Relaxed structures: AgBiW2O8

In AgBiW2O8, every Ag atom was replaced by Li, Na, K or Au. Each began in the structure of AgBiW2O8, and the atoms and the lattice relaxed within its symmetry.

AgBiW2O8 (I-4), relaxed in WC (SIESTA):
{"group": "I-4", "cell": {"a": 5.31, "c": 11.417}, "sites": [["Ag", "2a", 0, 0, 0], ["Bi", "2d", 0, 0.5, 0.75], ["O", "8g", 0.1532, 0.2365, 0.5889], ["O", "8g", 0.1603, 0.7378, 0.1646], ["W", "2b", 0, 0, 0.5], ["W", "2c", 0, 0.5, 0.25]]}

LiBiW2O8 (I-4), unstable to distortion according to a learned potential, relaxed in PBEsol (our DFT code):
{"group": "I-4", "cell": {"a": 5.217, "c": 11.157}, "sites": [["Bi", "2d", 0, 0.5, 0.75], ["Li", "2a", 0, 0, 0], ["O", "8g", 0.1569, 0.7427, 0.1624], ["O", "8g", 0.1601, 0.2384, 0.5884], ["W", "2b", 0, 0, 0.5], ["W", "2c", 0, 0.5, 0.25]]}

LiBiW2O8 (I-4), unstable to distortion according to a learned potential, relaxed in WC (SIESTA):
{"group": "I-4", "cell": {"a": 5.239, "c": 11.213}, "sites": [["Bi", "2d", 0, 0.5, 0.75], ["Li", "2a", 0, 0, 0], ["O", "8g", 0.1551, 0.7437, 0.1616], ["O", "8g", 0.1628, 0.2378, 0.5881], ["W", "2b", 0, 0, 0.5], ["W", "2c", 0, 0.5, 0.25]]}

NaBiW2O8 (I-4), relaxed in r2SCAN (our DFT code):
{"group": "I-4", "cell": {"a": 5.277, "c": 11.404}, "sites": [["Bi", "2d", 0, 0.5, 0.75], ["Na", "2a", 0, 0, 0], ["O", "8g", 0.1497, 0.238, 0.5877], ["O", "8g", 0.1572, 0.7394, 0.166], ["W", "2b", 0, 0, 0.5], ["W", "2c", 0, 0.5, 0.25]]}

NaBiW2O8 (I-4), relaxed in PBEsol (our DFT code):
{"group": "I-4", "cell": {"a": 5.269, "c": 11.348}, "sites": [["Bi", "2d", 0, 0.5, 0.75], ["Na", "2a", 0, 0, 0], ["O", "8g", 0.1515, 0.238, 0.5884], ["O", "8g", 0.1596, 0.7388, 0.1651], ["W", "2b", 0, 0, 0.5], ["W", "2c", 0, 0.5, 0.25]]}

NaBiW2O8 (I-4), relaxed in WC (SIESTA):
{"group": "I-4", "cell": {"a": 5.293, "c": 11.415}, "sites": [["Bi", "2d", 0, 0.5, 0.75], ["Na", "2a", 0, 0, 0], ["O", "8g", 0.1538, 0.2375, 0.5882], ["O", "8g", 0.1582, 0.7394, 0.1645], ["W", "2b", 0, 0, 0.5], ["W", "2c", 0, 0.5, 0.25]]}

KBiW2O8 (I-4), relaxed in PBEsol (our DFT code):
{"group": "I-4", "cell": {"a": 5.378, "c": 11.68}, "sites": [["Bi", "2d", 0, 0.5, 0.75], ["K", "2a", 0, 0, 0], ["O", "8g", 0.1336, 0.2379, 0.5883], ["O", "8g", 0.1643, 0.7312, 0.1698], ["W", "2b", 0, 0, 0.5], ["W", "2c", 0, 0.5, 0.25]]}

KBiW2O8 (I-4), relaxed in WC (SIESTA):
{"group": "I-4", "cell": {"a": 5.395, "c": 11.733}, "sites": [["Bi", "2d", 0, 0.5, 0.75], ["K", "2a", 0, 0, 0], ["O", "8g", 0.1368, 0.2373, 0.5882], ["O", "8g", 0.1635, 0.7315, 0.1689], ["W", "2b", 0, 0, 0.5], ["W", "2c", 0, 0.5, 0.25]]}

AuBiW2O8 (I-4), unstable to distortion according to a learned potential, relaxed in PBEsol (our DFT code):
{"group": "I-4", "cell": {"a": 5.31, "c": 11.356}, "sites": [["Au", "2a", 0, 0, 0], ["Bi", "2d", 0, 0.5, 0.75], ["O", "8g", 0.1484, 0.2363, 0.5897], ["O", "8g", 0.1616, 0.7363, 0.1654], ["W", "2b", 0, 0, 0.5], ["W", "2c", 0, 0.5, 0.25]]}

AuBiW2O8 (I-4), unstable to distortion according to a learned potential, relaxed in WC (SIESTA):
{"group": "I-4", "cell": {"a": 5.329, "c": 11.417}, "sites": [["Au", "2a", 0, 0, 0], ["Bi", "2d", 0, 0.5, 0.75], ["O", "8g", 0.1517, 0.2358, 0.5894], ["O", "8g", 0.1617, 0.7364, 0.1647], ["W", "2b", 0, 0, 0.5], ["W", "2c", 0, 0.5, 0.25]]}

KBiW2O8 (I-4), held on the lattice of AgBiW2O8, relaxed in r2SCAN (our DFT code):
{"group": "I-4", "cell": {"a": 5.311, "c": 11.467}, "sites": [["Bi", "2d", 0, 0.5, 0.75], ["K", "2a", 0, 0, 0], ["O", "8g", 0.1412, 0.2365, 0.5893], ["O", "8g", 0.167, 0.7313, 0.1682], ["W", "2b", 0, 0, 0.5], ["W", "2c", 0, 0.5, 0.25]]}

KBiW2O8 (I-4), held on the lattice of AgBiW2O8, relaxed in PBEsol (our DFT code):
{"group": "I-4", "cell": {"a": 5.29, "c": 11.358}, "sites": [["Bi", "2d", 0, 0.5, 0.75], ["K", "2a", 0, 0, 0], ["O", "8g", 0.1453, 0.2363, 0.5902], ["O", "8g", 0.1702, 0.7304, 0.1667], ["W", "2b", 0, 0, 0.5], ["W", "2c", 0, 0.5, 0.25]]}

KBiW2O8 (I-4), held on the lattice of AgBiW2O8, relaxed in WC (SIESTA):
{"group": "I-4", "cell": {"a": 5.31, "c": 11.415}, "sites": [["Bi", "2d", 0, 0.5, 0.75], ["K", "2a", 0, 0, 0], ["O", "8g", 0.1483, 0.2356, 0.59], ["O", "8g", 0.1694, 0.7307, 0.1658], ["W", "2b", 0, 0, 0.5], ["W", "2c", 0, 0.5, 0.25]]}
